Crystal record: MgHg2ZnTe4 (R3m)

This crystal was derived from CdHg2ZnTe4 (R3m; itself made from CdTe by substitution) by replacing Cd by Mg.

Method
We optimised the atoms and lattice with plane-wave r2SCAN in our DFT code, keeping the symmetry. We then ran the hybrid HSE06 (our DFT code) on the result.

Computing times, on virtual CPUs of a shared AMD EPYC server
Method | k-points | One run
r2SCAN (our DFT code) | 7×7×7 | 2.6 min on 1 CPU
HSE06 (our DFT code) | 4×4×4 | 1.7 min on 2 CPUs
CAM-B3LYP+SOC (our DFT code) | 4×4×4 | 5.9 min on 12 CPUs
One run is the wall time to compute the 8-atom cell from scratch, at fixed geometry with those k-points, plus any analysis of its bands, orbitals and charges, which differs between methods.

Spin-orbit coupling is left out of the properties listed below, though the crystal holds Hg and Te. For the thermal conductivity, force constants were fitted to randomly displaced supercells, with k-meshes of their own, for the phonons' Boltzmann equation with three-phonon, four-phonon and isotope scattering. The crystal is perfect, ordered and at its 0 K volume, and conduction and scattering by electrons are left out. With r2SCAN or PBEsol, half of about 90 measured crystals came within a fifth and nine in ten within a factor of 2, not counting the softest and most anharmonic, for which no value is given. Heat that tunnels between modes is added, by Wigner's formula. Where a gap was too narrow for Born charges, long-range dipole forces are left out, which in tests changed a value by up to about 10%. A random alloy can conduct several times less than an ordered one, and tens of times less if its masses differ widely. A learned potential lacks long-range dipole forces, and is typically 10 to 25% from DFT.

Structure
The crystal is trigonal (R3m). Its primitive cell in JSON:
{"lattice_angstrom": [[-4.5519, 0.0, 0.0], [2.276, -3.9421, 0.0], [2.276, 1.314, 14.85]], "species": ["Zn", "Mg", "Te", "Te", "Te", "Te", "Hg", "Hg"], "fractional": [[0.0017, 0.0009, 0.0026], [0.496, 0.748, 0.244], [0.8829, 0.9415, 0.8244], [0.3772, 0.1886, 0.5658], [0.8703, 0.4351, 0.3054], [0.3698, 0.6849, 0.0546], [0.5042, 0.2521, 0.7562], [0.998, 0.499, 0.497]]}

Stability
At 0 K, r2SCAN finds no imaginary vibration at the zone centre, though the machine-learned potential PET-OMAD-S finds a vibration that is very soft or unstable.

Properties
Band gap (eV): r2SCAN gives 0.34, HSE06 gives 0.74
Formation energy (eV/atom): r2SCAN gives −0.485
Volume per atom (Å³): r2SCAN gives 33.31
Mean lattice thermal conductivity at 300 K (W/(m K)): r2SCAN gives 1.15

In r2SCAN the valence edge is mainly Te p; the conduction edge is mainly Hg s and Te s. With a new fit of force constants to other supercells, with denser k-meshes, and a denser mesh of phonons, r2SCAN gives a mean lattice thermal conductivity at 300 K of 1.35 W/(m K). CAM-B3LYP typically makes a semiconductor's gap 2.5 eV too wide. The hybrid CAM-B3LYP+SOC in our DFT code disagrees on the band gap, giving 2.57 eV. The machine-learned potential PET-OMAD-S disagrees on the mean lattice thermal conductivity at 300 K, giving 0.71 W/(m K). mBJ in the program VASP has no result, as it failed a test of convergence.